Crystal record: CoAsP (Pbca)

The starting structure is that of NiAs2 (Pbca), with Ni replaced by Co, and the As on one of its sites replaced by P.

Method
VASP relaxed the atoms and the lattice in PBE, with PBE PAW potentials (P, Co, As), a 520 eV cutoff, Gaussian smearing of 0.1 eV and 5×5×3 k-points along the computed cell's own vectors. The spins are collinear and spin–orbit coupling is left out, so no moment has an orbital part. An atom's moment is the part within a sphere round it, so the atoms' moments needn't add up to the cell's.

Computing times, on virtual CPUs of a shared Intel Xeon server
Method | k-points | Work | Runs | Total CPU time
PBE (VASP) | 5×5×3 | 1 cell of 24 atoms, relaxed | 4 | 2.3 h
A total includes any relaxation, mostly from another method's geometry, and further runs for band edges, spin states, other properties or references, whose cells and meshes can differ.

The PBE formation energy is against the pure elements, each relaxed by the same method, and has no fitted corrections. In a test on known compounds, such values lay typically 0.05 eV per atom from measured enthalpies, and over 0.18 in one case of ten. It doesn't show whether the crystal is stable against other compounds.

Structure
The crystal is orthorhombic (Pbca). Its 24-atom cell in POSCAR format:
CoAsP
1.0
5.7127 0 0
0 5.7347 0
0 0 10.4508
P Co As
8 8 8
Direct
0.3579 0.2625 0.4257
0.8579 0.2375 0.5743
0.6421 0.7625 0.0743
0.1421 0.7375 0.9257
0.6421 0.7375 0.5743
0.1421 0.7625 0.4257
0.3579 0.2375 0.9257
0.8579 0.2625 0.0743
0.0054 0.117 0.392
0.5054 0.383 0.608
0.9946 0.617 0.108
0.4946 0.883 0.892
0.9946 0.883 0.608
0.4946 0.617 0.392
0.0054 0.383 0.892
0.5054 0.117 0.108
0.1209 0.002 0.1756
0.6209 0.498 0.8244
0.8791 0.502 0.3244
0.3791 0.998 0.6756
0.8791 0.998 0.8244
0.3791 0.502 0.1756
0.1209 0.498 0.6756
0.6209 0.002 0.3244

Spin moments in μB, in the same order of atoms:
PBE: 0.00 0.00 0.00 0.00 0.00 0.00 0.00 0.00 0.00 0.00 0.00 0.00 0.00 0.00 0.00 0.00 0.00 0.00 0.00 0.00 0.00 0.00 0.00 0.00

Results
Net spin moment of the 24-atom cell: PBE gives 0.00 μB
Formation energy: PBE gives −0.440 eV/atom
Volume: PBE gives 14.27 Å³ per atom

In PBE the state given has no atom with a moment of 0.1 μB or more, and a gap at the computed k-points. Its spins started with sizes of 2.5 μB on Co. The crystal was first relaxed from a start with parallel spins, and two other patterns of signs were then tried at that geometry. Both ended with much the same moments as the first. An order that wasn't tried may lie lower. The relaxation kept the symmetry of the atoms and their starting spins. Any distortions of under 0.02 Å were then averaged out.